Relaxed structures: ScIn7N8

In ScIn7N8, one N atom in 16 (site 1 of 4) was replaced by C, O or As. All runs used one cell of 32 atoms, in which the atoms and the lattice relaxed.

ScIn7N8 (C2/m), relaxed in r2SCAN:
{"group": "C2/m", "cell": {"a": 21.482, "b": 3.283, "c": 5.678, "beta": 95.18}, "sites": [["In", "2d", 0, 0.5, 0.5], ["In", "4i", 0.1236, 0, 0.3727], ["In", "4i", 0.1246, 0.5, 0.8742], ["In", "4i", 0.2499, 0, 0.7492], ["N", "4i", 0.0601, 0.5, 0.18], ["N", "4i", 0.0618, 0, 0.6883], ["N", "4i", 0.1869, 0.5, 0.5615], ["N", "4i", 0.1872, 0, 0.0624], ["Sc", "2a", 0, 0, 0]]}

ScIn7N8 (C2/m), relaxed in PBEsol:
{"group": "C2/m", "cell": {"a": 21.43, "b": 3.277, "c": 5.666, "beta": 95.2}, "sites": [["In", "2d", 0, 0.5, 0.5], ["In", "4i", 0.1232, 0, 0.3722], ["In", "4i", 0.1246, 0.5, 0.8741], ["In", "4i", 0.2499, 0, 0.749], ["N", "4i", 0.0597, 0.5, 0.1785], ["N", "4i", 0.0616, 0, 0.6884], ["N", "4i", 0.1868, 0.5, 0.5615], ["N", "4i", 0.1871, 0, 0.0625], ["Sc", "2a", 0, 0, 0]]}

ScIn7N8 (C2/m), relaxed in r2SCAN+rVV10:
{"group": "C2/m", "cell": {"a": 21.423, "b": 3.275, "c": 5.663, "beta": 95.18}, "sites": [["In", "2d", 0, 0.5, 0.5], ["In", "4i", 0.1236, 0, 0.3727], ["In", "4i", 0.1246, 0.5, 0.8742], ["In", "4i", 0.2499, 0, 0.7492], ["N", "4i", 0.0601, 0.5, 0.18], ["N", "4i", 0.0618, 0, 0.6884], ["N", "4i", 0.1869, 0.5, 0.5615], ["N", "4i", 0.1872, 0, 0.0624], ["Sc", "2a", 0, 0, 0]]}

ScIn7N8 (C2/m), relaxed in HSE06:
{"group": "C2/m", "cell": {"a": 21.412, "b": 3.272, "c": 5.659, "beta": 95.17}, "sites": [["In", "2d", 0, 0.5, 0.5], ["In", "4i", 0.1236, 0, 0.3728], ["In", "4i", 0.1247, 0.5, 0.8742], ["In", "4i", 0.25, 0, 0.7492], ["N", "4i", 0.0601, 0.5, 0.1802], ["N", "4i", 0.0618, 0, 0.6884], ["N", "4i", 0.1869, 0.5, 0.5614], ["N", "4i", 0.1872, 0, 0.0624], ["Sc", "2a", 0, 0, 0]]}

C substituting for N (site 1 of 4) in ScIn7N8 (C2/m), 1 in 16, spin-polarized, relaxed in r2SCAN:
32
Lattice="-0.4962 3.2947 5.6521 0.4963 3.2934 -5.6513 -10.7883 -1.6473 -0.0131" pbc="T T T"
In -5.027 3.294 -4.239
N -1.022 3.276 -3.897
In -7.812 1.651 -3.558
N -3.771 1.642 -3.177
In -10.537 -0.001 -2.837
N -6.493 3.295 -2.449
In -2.487 3.289 -2.115
N -9.309 1.642 -1.746
In -5.266 1.653 -1.421
In -5.264 4.934 -1.422
N -1.218 1.645 -1.03
N -1.208 4.943 -1.049
In -8.032 -0.001 -0.711
In -8.035 3.295 -0.716
N -4.01 -0.003 -0.367
N -3.968 3.295 -0.351
Sc -0.017 3.309 -0.005
Sc -0.015 6.574 -0.011
N -6.742 1.661 0.332
N -6.743 4.927 0.334
In -2.751 1.648 0.703
In -2.762 4.94 0.707
C -9.535 0 1.05
N -9.598 3.294 1.003
In -5.512 3.293 1.405
N -1.504 3.312 1.76
In -8.31 1.642 2.095
N -4.258 1.652 2.47
In -0.256 1.648 2.811
N -7.076 3.294 3.154
In -2.985 3.299 3.535
N -9.803 1.652 3.909

C substituting for N (site 1 of 4) in ScIn7N8 (C2/m), 1 in 16, spin-polarized, relaxed in PBEsol:
32
Lattice="-0.4957 3.2862 5.6373 0.4954 3.2865 -5.6375 -10.7617 -1.6427 -0.0118" pbc="T T T"
In -5.016 3.288 -4.227
N -1.019 3.268 -3.891
In -7.8 1.649 -3.552
N -3.761 1.639 -3.167
In -10.51 0 -2.829
N -6.477 3.288 -2.44
In -2.475 3.282 -2.108
N -9.291 1.639 -1.739
In -5.254 1.649 -1.418
In -5.252 4.924 -1.419
N -1.204 1.641 -1.019
N -1.196 4.931 -1.042
In -8.018 0 -0.707
In -8.017 3.288 -0.715
N -4 -0.003 -0.368
N -3.952 3.288 -0.35
Sc -0.016 3.301 -0.008
Sc -0.015 6.558 -0.013
N -6.726 1.659 0.333
N -6.728 4.914 0.335
In -2.743 1.644 0.702
In -2.755 4.928 0.705
C -9.515 0 1.045
N -9.585 3.287 0.993
In -5.498 3.286 1.403
N -1.497 3.306 1.755
In -8.296 1.638 2.087
N -4.247 1.648 2.463
In -0.252 1.644 2.798
N -7.067 3.286 3.146
In -2.971 3.29 3.528
N -9.783 1.648 3.902

C substituting for N (site 1 of 4) in ScIn7N8 (C2/m), 1 in 16, spin-polarized, relaxed in r2SCAN+rVV10:
32
Lattice="-0.4953 3.2853 5.6361 0.4954 3.2839 -5.6353 -10.758 -1.6424 -0.012" pbc="T T T"
In -5.013 3.285 -4.226
N -1.019 3.268 -3.886
In -7.789 1.646 -3.547
N -3.76 1.638 -3.168
In -10.507 -0.001 -2.828
N -6.476 3.285 -2.442
In -2.48 3.28 -2.109
N -9.283 1.638 -1.741
In -5.251 1.648 -1.417
In -5.248 4.92 -1.417
N -1.215 1.64 -1.027
N -1.206 4.928 -1.045
In -8.009 -0.001 -0.708
In -8.012 3.285 -0.713
N -3.999 -0.003 -0.366
N -3.958 3.286 -0.35
Sc -0.017 3.299 -0.006
Sc -0.015 6.556 -0.011
N -6.724 1.656 0.332
N -6.724 4.913 0.334
In -2.743 1.643 0.702
In -2.754 4.926 0.705
C -9.509 0 1.046
N -9.57 3.285 1.002
In -5.496 3.284 1.402
N -1.5 3.302 1.756
In -8.286 1.638 2.09
N -4.246 1.647 2.463
In -0.255 1.644 2.803
N -7.055 3.284 3.147
In -2.977 3.289 3.526
N -9.775 1.647 3.898

O substituting for N (site 1 of 4) in ScIn7N8 (C2/m), 1 in 16, relaxed in r2SCAN:
32
Lattice="-0.5098 3.2946 5.6843 0.5077 3.2967 -5.6857 -10.7853 -1.6444 0.0116" pbc="T T T"
In -5.013 3.299 -4.252
N -0.956 3.309 -3.923
In -7.761 1.611 -3.526
N -3.739 1.654 -3.179
In 0.232 4.944 -2.81
N -6.57 3.299 -2.515
In -2.484 3.291 -2.125
N -9.284 1.649 -1.778
In -5.254 1.651 -1.412
In -5.251 4.944 -1.415
N -1.195 1.649 -1.022
N -1.193 4.943 -0.998
In -7.997 0.002 -0.725
In -8.035 3.298 -0.706
N -4.006 0.003 -0.35
N -4.021 3.297 -0.36
Sc -0.045 3.321 -0.015
Sc -0.044 6.566 -0.015
N -6.812 1.641 0.384
N -6.811 4.954 0.381
In -2.753 1.646 0.721
In -2.766 4.948 0.726
O -9.645 0.006 0.965
N -9.58 3.299 1.03
In -5.504 3.296 1.429
N -1.472 3.284 1.763
In -8.272 1.688 2.159
N -4.24 1.644 2.51
In -11.037 3.298 2.851
N -7.007 3.295 3.201
In -2.995 3.302 3.562
N -9.795 1.651 3.909

O substituting for N (site 1 of 4) in ScIn7N8 (C2/m), 1 in 16, relaxed in PBEsol:
32
Lattice="-0.5096 3.2867 5.6708 0.5081 3.2908 -5.6733 -10.7581 -1.6418 0.0145" pbc="T T T"
In -4.998 3.292 -4.24
N -0.948 3.304 -3.914
In -7.746 1.607 -3.518
N -3.724 1.651 -3.172
In 0.234 4.934 -2.802
N -6.557 3.292 -2.511
In -2.47 3.284 -2.118
N -9.263 1.645 -1.772
In -5.239 1.648 -1.409
In -5.237 4.933 -1.412
N -1.186 1.646 -1.014
N -1.182 4.933 -0.991
In -7.976 0.002 -0.721
In -8.014 3.291 -0.703
N -4.01 3.292 -0.355
N -3.993 0.002 -0.348
Sc -0.045 3.313 -0.014
Sc -0.044 6.553 -0.015
N -6.796 1.635 0.383
N -6.797 4.943 0.381
In -2.745 1.642 0.721
In -2.758 4.937 0.725
O -9.636 0.005 0.951
N -9.565 3.291 1.021
In -5.489 3.288 1.428
N -1.464 3.274 1.758
In -8.257 1.684 2.154
N -4.226 1.64 2.507
In -11.01 3.29 2.847
N -6.992 3.288 3.196
In -2.982 3.295 3.557
N -9.774 1.648 3.902

O substituting for N (site 1 of 4) in ScIn7N8 (C2/m), 1 in 16, relaxed in r2SCAN+rVV10:
32
Lattice="-0.5083 3.2856 5.6683 0.5063 3.2875 -5.6695 -10.754 -1.64 0.0115" pbc="T T T"
In -4.998 3.29 -4.24
N -0.954 3.299 -3.912
In -7.741 1.608 -3.517
N -3.729 1.65 -3.17
In 0.232 4.93 -2.803
N -6.55 3.29 -2.507
In -2.476 3.282 -2.119
N -9.258 1.644 -1.77
In -5.24 1.647 -1.409
In -5.237 4.93 -1.411
N -1.191 1.644 -1.018
N -1.191 4.929 -0.996
In -7.973 0.002 -0.722
In -8.011 3.289 -0.703
N -3.995 0.003 -0.35
N -4.009 3.287 -0.36
Sc -0.043 3.312 -0.016
Sc -0.043 6.548 -0.016
N -6.79 1.636 0.383
N -6.79 4.939 0.38
In -2.745 1.641 0.719
In -2.758 4.934 0.723
O -9.613 0.006 0.967
N -9.552 3.289 1.027
In -5.489 3.287 1.425
N -1.468 3.275 1.758
In -8.25 1.682 2.151
N -4.228 1.64 2.502
In -11.006 3.289 2.843
N -6.988 3.286 3.192
In -2.986 3.293 3.553
N -9.767 1.647 3.9

As substituting for N (site 1 of 4) in ScIn7N8 (C2/m), 1 in 16, relaxed in r2SCAN:
32
Lattice="-0.5046 3.3422 5.7474 0.5037 3.3407 -5.7467 -10.914 -1.6692 -0.009" pbc="T T T"
N -1.088 3.314 -3.959
In -7.786 1.575 -3.53
N -3.862 1.666 -3.222
In 0.127 5.019 -2.776
N -6.531 3.348 -2.45
In -2.549 3.308 -2.175
N -9.434 1.656 -1.763
In -5.281 1.71 -1.404
In -5.264 4.972 -1.41
N -1.266 1.666 -1.076
N -1.286 5.014 -1.069
In -7.997 -0.004 -0.814
In -8.157 3.342 -0.716
N -4.061 -0.007 -0.374
N -3.971 3.344 -0.345
Sc -0.106 3.46 -0.12
Sc -0.108 6.581 -0.139
N -6.776 1.7 0.335
N -6.781 4.978 0.337
In -2.751 1.67 0.726
In -2.827 5.019 0.76
N -9.767 3.345 0.968
As -9.638 0.001 1.092
In -5.599 0.006 1.44
In -5.532 3.332 1.405
N -1.57 3.374 1.802
In -8.292 1.758 2.231
N -4.315 1.676 2.518
In -11.143 3.343 2.833
N -7.105 3.341 3.208
In -3.073 3.374 3.576
N -9.936 1.688 3.987

As substituting for N (site 1 of 4) in ScIn7N8 (C2/m), 1 in 16, relaxed in PBEsol:
32
Lattice="-0.503 3.3351 5.7356 0.5038 3.3321 -5.7338 -10.8904 -1.6681 -0.0086" pbc="T T T"
N -1.082 3.303 -3.956
In -7.769 1.577 -3.509
N -3.857 1.661 -3.211
In 0.132 5.009 -2.765
N -6.519 3.337 -2.442
In -2.536 3.299 -2.17
N -9.417 1.644 -1.752
In -5.265 1.707 -1.397
In -5.248 4.958 -1.406
N -1.251 1.662 -1.07
N -1.283 5.001 -1.065
In -7.97 -0.007 -0.81
In -8.143 3.336 -0.706
N -4.051 -0.007 -0.373
N -3.951 3.334 -0.339
Sc -0.112 3.452 -0.131
N -6.763 1.696 0.333
N -6.763 4.966 0.332
In -2.74 1.666 0.726
In -2.82 5.006 0.762
N -9.766 3.331 0.949
As -9.622 -0.006 1.084
In -5.588 0.005 1.439
In -5.519 3.323 1.406
N -1.56 3.366 1.799
In -8.281 1.753 2.227
N -4.306 1.671 2.516
In -11.111 3.333 2.823
N -7.088 3.33 3.194
In -3.061 3.366 3.569
N -9.917 1.685 3.987
Sc -0.619 3.229 5.587

As substituting for N (site 1 of 4) in ScIn7N8 (C2/m), 1 in 16, relaxed in r2SCAN+rVV10:
32
Lattice="-0.5031 3.3329 5.7302 0.5031 3.3306 -5.7289 -10.881 -1.666 -0.0082" pbc="T T T"
N -1.079 3.303 -3.949
In -7.761 1.571 -3.516
N -3.847 1.661 -3.213
In 0.129 5.004 -2.766
N -6.514 3.335 -2.443
In -2.541 3.299 -2.169
N -9.403 1.649 -1.758
In -5.266 1.703 -1.4
In -5.25 4.959 -1.408
N -1.261 1.662 -1.073
N -1.286 4.999 -1.065
In -7.973 -0.005 -0.81
In -8.131 3.333 -0.715
N -4.048 -0.005 -0.371
N -3.962 3.333 -0.345
Sc -0.11 3.444 -0.118
Sc -0.11 6.56 -0.129
N -6.759 1.695 0.338
N -6.761 4.964 0.337
In -2.745 1.664 0.723
In -2.819 5.004 0.757
N -9.73 3.331 0.972
As -9.611 -0.002 1.087
In -5.584 0.006 1.436
In -5.514 3.323 1.402
N -1.564 3.363 1.796
In -8.269 1.757 2.218
N -4.301 1.67 2.511
In -11.108 3.332 2.828
N -7.072 3.33 3.203
In -3.063 3.363 3.565
N -9.904 1.682 3.975

As substituting for N (site 1 of 4) in ScIn7N8 (C2/m), 1 in 16, relaxed in HSE06:
32
Lattice="-0.5031 3.3296 5.7327 0.5033 3.3268 -5.731 -10.8708 -1.6644 -0.0073" pbc="T T T"
N -1.086 3.298 -3.951
In -7.753 1.57 -3.51
N -3.847 1.658 -3.212
In 0.132 5.001 -2.768
N -6.503 3.333 -2.44
In -2.537 3.295 -2.17
N -9.4 1.649 -1.757
In -5.258 1.703 -1.396
In -5.243 4.951 -1.404
N -1.262 1.658 -1.074
N -1.278 4.994 -1.069
In -7.971 -0.005 -0.81
In -8.125 3.329 -0.709
N -4.045 -0.007 -0.373
N -3.953 3.33 -0.346
Sc -0.099 3.442 -0.124
Sc -0.102 6.554 -0.137
N -6.747 1.694 0.337
N -6.749 4.957 0.338
In -2.738 1.664 0.724
In -2.815 4.998 0.759
N -9.726 3.328 0.967
As -9.595 -0.003 1.094
In -5.58 0.005 1.437
In -5.51 3.319 1.402
N -1.567 3.362 1.797
In -8.263 1.751 2.23
N -4.3 1.67 2.513
In -11.097 3.329 2.825
N -7.083 3.326 3.203
In -3.06 3.36 3.566
N -9.899 1.679 3.977
